Relaxed structures: PbGeO4

In PbGeO4, one Pb atom in 4 was replaced by Sb or Bi. All runs used one cell of 24 atoms, in which the atoms and the lattice relaxed.

Sb substituting for Pb in PbGeO4 (Cmmm), 1 in 4, relaxed in PBE (VASP):
{"group": "Immm", "cell": {"a": 6.706, "b": 6.796, "c": 12.711}, "sites": [["Ge", "4j", 0, 0.5, 0.1283], ["Ge", "4j", 0, 0.5, 0.3787], ["O", "4g", 0, 0.3097, 0], ["O", "4h", 0, 0.324, 0.5], ["O", "8l", 0, 0.3248, 0.2569], ["O", "8m", 0.2051, 0, 0.1159], ["O", "8m", 0.2236, 0, 0.3742], ["Pb", "2c", 0, 0, 0.5], ["Pb", "4i", 0, 0, 0.2503], ["Sb", "2a", 0, 0, 0]]}

Bi substituting for Pb in PbGeO4 (Cmmm), 1 in 4, relaxed in PBE (VASP):
{"group": "Immm", "cell": {"a": 6.729, "b": 6.856, "c": 12.806}, "sites": [["Bi", "2a", 0, 0, 0], ["Ge", "4j", 0, 0.5, 0.1271], ["Ge", "4j", 0, 0.5, 0.3751], ["O", "4g", 0, 0.3244, 0], ["O", "4h", 0, 0.3243, 0.5], ["O", "8l", 0, 0.3239, 0.2503], ["O", "8m", 0.2182, 0, 0.1254], ["O", "8m", 0.2185, 0, 0.3754], ["Pb", "2c", 0, 0, 0.5], ["Pb", "4i", 0, 0, 0.2514]]}
